Magnetic moments of NaAgCrO3 (Fddd)

The starting structure is that of Na2FeO3 (Fdd2), with Fe replaced by Cr, and the Na on one of its sites replaced by Ag.

VASP relaxed the atoms and the lattice in PBE+U, with PBE PAW potentials (O, Na_pv, Cr_pv, Ag), a 520 eV cutoff, Gaussian smearing of 0.05 eV, U = 3.7 eV on Cr d and 4×4×4 k-points along the computed cell's own vectors. r2SCAN was run once at that geometry, with no U, from the same starting spins. Its potential for Cr has the 3p shell in the core. The spins are collinear and spin–orbit coupling is left out, so no moment has an orbital part. An atom's moment is the part within a sphere round it, so the atoms' moments needn't add up to the cell's. In a test, such moments on V to Ni lay typically 0.2 to 0.4 μB from measured ordered moments. In a test, a search of spin orders like the one below ended with antiparallel spins for three in four known antiferromagnets, and with parallel ones for seven in eight ferromagnets.

Computing times, on virtual CPUs of a shared Intel Xeon server
Method | k-points | Work | Runs | Total CPU time
PBE+U (VASP) | 4×4×4 | 1 cell of 24 atoms, relaxed | 7 | 3.7 h
r2SCAN (VASP) | 4×4×4 | 1 cell of 24 atoms, fixed geometry | 1 | 78 min
A total includes any relaxation, mostly from another method's geometry, and further runs for band edges, spin states, other properties or references, whose cells and meshes can differ.

The PBE+U formation energy is against the pure elements, each relaxed by the same method but with no U on Cr. It includes the fitted corrections of Wang et al. (2021) that the Materials Project uses: −0.687 eV for each O and −1.999 eV for each Cr. In a test on known compounds, such values lay typically 0.05 eV per atom from measured enthalpies, and over 0.18 in one case of ten. It doesn't show whether the crystal is stable against other compounds.

The crystal is orthorhombic (Fddd). Its 24-atom cell in extended XYZ format, in Å:
24
Lattice="4.7962 0 3.0883 4.7962 0 -3.0883 0 9.3609 3.0883" pbc="T T T"
O 7.539 7.62 1.602
O 2.054 7.62 1.525
O 4.452 6.422 -0.019
O 5.141 6.422 3.147
O 7.194 4.68 1.768
O 2.398 4.68 1.36
O 5.141 2.939 3.07
O 4.452 2.939 0.058
O 6.85 1.741 1.602
O 2.743 1.741 1.525
O 4.796 0 2.904
O 4.796 0 0.224
Na 2.398 9.305 3.108
Na 4.796 4.737 1.564
Na 4.796 4.624 -1.524
Na 7.194 0.056 0.02
Cr 4.796 7.75 4.652
Cr 7.194 6.291 3.108
Cr 2.398 3.07 0.02
Cr 4.796 1.611 1.564
Ag 4.796 7.879 1.564
Ag 2.398 6.162 3.108
Ag 7.194 3.199 0.02
Ag 4.796 1.482 -1.524

Spin moments in μB, in the same order of atoms:
PBE+U: −0.21 −0.21 −0.21 −0.21 0.00 0.00 0.21 0.21 0.21 0.21 0.00 0.00 0.00 0.00 0.00 0.00 2.97 2.97 −2.97 −2.97 −0.31 −0.31 0.31 0.31
r2SCAN: −0.19 −0.19 −0.19 −0.19 0.00 0.00 0.19 0.19 0.19 0.19 0.00 0.00 0.00 0.00 0.00 0.00 2.83 2.83 −2.83 −2.83 −0.29 −0.29 0.29 0.29

Net spin moment of the 24-atom cell: PBE+U gives 0.00 μB, r2SCAN gives 0.00 μB
Formation energy: PBE+U gives −1.539 eV/atom
Volume: PBE+U gives 11.55 Å³ per atom

In PBE+U the state given has antiparallel spins that cancel, and a gap at the computed k-points. Its spins started with sizes of 4 μB on Cr. The crystal was first relaxed from a start with parallel spins, and two other patterns of signs were then tried at that geometry. The lower lay 26 meV per atom of Cr below the first state, so it was relaxed in its turn and is the one given. The first had parallel spins, with a net moment of 8.42 μB for this cell. An order that wasn't tried may lie lower. The relaxation kept the symmetry of the atoms and their starting spins. Any distortions of under 0.02 Å were then averaged out. The crystal started in the space group Fdd2 and ended in Fddd. That change may belong to this one state at 0 K, and need not be seen in a sample.